Relaxed structures: FeNi

One point defect at a time was put into FeNi: Fe vacancy; O interstitial. The perfect cell has 32 atoms. Its lattice was held, and the atoms relaxed.

A neutral Fe vacancy in FeNi (R-3m), 32-atom cell, spin-polarized, relaxed in PBEsol (VASP):
{"group": "R-3m", "cell": {"a": 9.884, "c": 12.21}, "sites": [["Fe", "9e", 0, 0.5, 0], ["Fe", "18f", 0, 0.2449, 0], ["Fe", "18h", 0.0845, 0.169, 0.6664], ["Ni", "3b", 0, 0, 0.5], ["Ni", "9d", 0, 0.5, 0.5], ["Ni", "18g", 0, 0.2508, 0.5], ["Ni", "18h", 0.0824, 0.1649, 0.1652]]}

A neutral O interstitial in FeNi (R-3m), 32-atom cell, spin-polarized, relaxed in PBEsol (VASP):
{"group": "R3m", "cell": {"a": 9.884, "c": 12.21}, "sites": [["Fe", "3a", 0, 0, 0.2539], ["Fe", "9b", 0.0041, 0.5021, 0.249], ["Fe", "9b", 0.0896, 0.1791, 0.9115], ["Fe", "9b", 0.1657, 0.0829, 0.5833], ["Fe", "18c", 0.002, 0.2509, 0.2505], ["Ni", "3a", 0, 0, 0.7482], ["Ni", "9b", 0.0832, 0.1663, 0.4174], ["Ni", "9b", 0.1687, 0.3373, 0.0842], ["Ni", "9b", 0.1791, 0.0896, 0.0895], ["Ni", "18c", 0.0851, 0.4161, 0.4158], ["O", "3a", 0, 0, 0.9951]]}
